Relaxed structures: YPd2Sb

Films of YPd2Sb were cut with (10-10) or (11-20) faces. Each has the bulk's composition, and bare surfaces. Indices refer to the conventional cell of the ordered crystal (P63/mmc). The in-plane lattice was held at the bulk's, and all atoms relaxed.

The (10-10) surface of YPd2Sb (P63/mmc), 11.7 Å film, relaxed in r2SCAN:
24
Lattice="4.5304 0 0 0 9.0914 0 0 0 23.4045" pbc="T T F"
Pd 0 5.436 6.674
Pd 0 8.201 6.674
Y 0 2.273 6.794
Sb 2.265 0.071 7.577
Sb 2.265 4.474 7.577
Pd 0 0.817 9.138
Pd 0 3.729 9.138
Y 0 6.819 9.148
Pd 2.265 5.3 10.272
Pd 2.265 8.337 10.272
Y 2.265 2.273 10.475
Sb 0 0 11.702
Sb 0 4.546 11.702
Y 2.265 6.819 12.929
Pd 2.265 0.754 13.132
Pd 2.265 3.792 13.132
Y 0 2.273 14.256
Pd 0 5.363 14.267
Pd 0 8.275 14.267
Sb 2.265 4.617 15.827
Sb 2.265 9.02 15.827
Y 0 6.819 16.61
Pd 0 0.891 16.73
Pd 0 3.655 16.73

The (10-10) surface of YPd2Sb (P63/mmc), 11.7 Å film, relaxed in PBEsol:
24
Lattice="4.5057 0 0 0 8.9371 0 0 0 23.4045" pbc="T T F"
Pd 0 5.336 6.705
Pd 0 8.07 6.705
Y 0 2.234 6.791
Sb 2.253 0.07 7.628
Sb 2.253 4.399 7.628
Pd 0 0.805 9.151
Pd 0 3.663 9.151
Y 0 6.703 9.158
Pd 2.253 5.212 10.295
Pd 2.253 8.194 10.295
Y 2.253 2.234 10.468
Sb 0 0 11.702
Sb 0 4.469 11.702
Y 2.253 6.703 12.936
Pd 2.253 0.743 13.11
Pd 2.253 3.725 13.11
Y 0 2.234 14.247
Pd 0 5.274 14.254
Pd 0 8.132 14.254
Sb 2.253 4.538 15.776
Sb 2.253 8.867 15.776
Y 0 6.703 16.613
Pd 0 0.867 16.7
Pd 0 3.601 16.7

The (11-20) surface of YPd2Sb (P63/mmc), 11.3 Å film, relaxed in r2SCAN:
40
Lattice="9.0914 0 0 0 7.8469 0 0 0 22.0106" pbc="T T F"
Sb 0 3.923 6.348
Sb 4.546 3.923 6.348
Pd 0.836 1.318 6.606
Pd 3.71 1.318 6.606
Y 6.819 1.336 6.611
Y 2.273 6.511 6.611
Pd 5.382 6.529 6.606
Pd 8.256 6.529 6.606
Sb 0 0 8.731
Sb 4.546 0 8.731
Pd 5.353 2.657 8.7
Pd 8.284 2.657 8.7
Pd 0.807 5.189 8.7
Pd 3.738 5.189 8.7
Y 2.273 2.636 8.751
Y 6.819 5.211 8.751
Pd 0.811 1.28 11.005
Pd 3.735 1.28 11.005
Y 6.819 1.372 11.005
Sb 0 3.923 11.005
Sb 4.546 3.923 11.005
Y 2.273 6.475 11.005
Pd 5.356 6.567 11.005
Pd 8.281 6.567 11.005
Sb 0 0 13.279
Sb 4.546 0 13.279
Y 2.273 2.636 13.259
Pd 5.353 2.657 13.311
Pd 8.284 2.657 13.311
Pd 0.807 5.189 13.311
Pd 3.738 5.189 13.311
Y 6.819 5.211 13.259
Pd 0.836 1.318 15.405
Pd 3.71 1.318 15.405
Y 6.819 1.336 15.4
Y 2.273 6.511 15.4
Pd 5.382 6.529 15.405
Pd 8.256 6.529 15.405
Sb 0 3.923 15.662
Sb 4.546 3.923 15.662

The (11-20) surface of YPd2Sb (P63/mmc), 11.3 Å film, relaxed in PBEsol:
40
Lattice="8.9371 0 0 0 7.8042 0 0 0 22.0106" pbc="T T F"
Sb 0 3.902 6.391
Sb 4.469 3.902 6.391
Pd 0.805 1.305 6.611
Pd 3.663 1.305 6.611
Y 6.703 1.302 6.61
Y 2.234 6.502 6.61
Pd 5.274 6.499 6.611
Pd 8.132 6.499 6.611
Y 2.234 2.611 8.74
Pd 5.261 2.639 8.722
Pd 8.145 2.639 8.722
Pd 0.792 5.165 8.722
Pd 3.676 5.165 8.722
Y 6.703 5.193 8.74
Sb 0 0 8.756
Sb 4.469 0 8.756
Pd 0.8 1.294 11.005
Pd 3.669 1.294 11.005
Y 6.703 1.341 11.005
Sb 0 3.902 11.005
Sb 4.469 3.902 11.005
Y 2.234 6.463 11.005
Pd 5.269 6.51 11.005
Pd 8.137 6.51 11.005
Sb 0 0 13.255
Sb 4.469 0 13.255
Y 2.234 2.611 13.27
Pd 5.261 2.639 13.288
Pd 8.145 2.639 13.288
Pd 0.792 5.165 13.288
Pd 3.676 5.165 13.288
Y 6.703 5.193 13.27
Pd 0.805 1.305 15.4
Pd 3.663 1.305 15.4
Y 6.703 1.302 15.4
Y 2.234 6.502 15.4
Pd 5.274 6.499 15.4
Pd 8.132 6.499 15.4
Sb 0 3.902 15.62
Sb 4.469 3.902 15.62
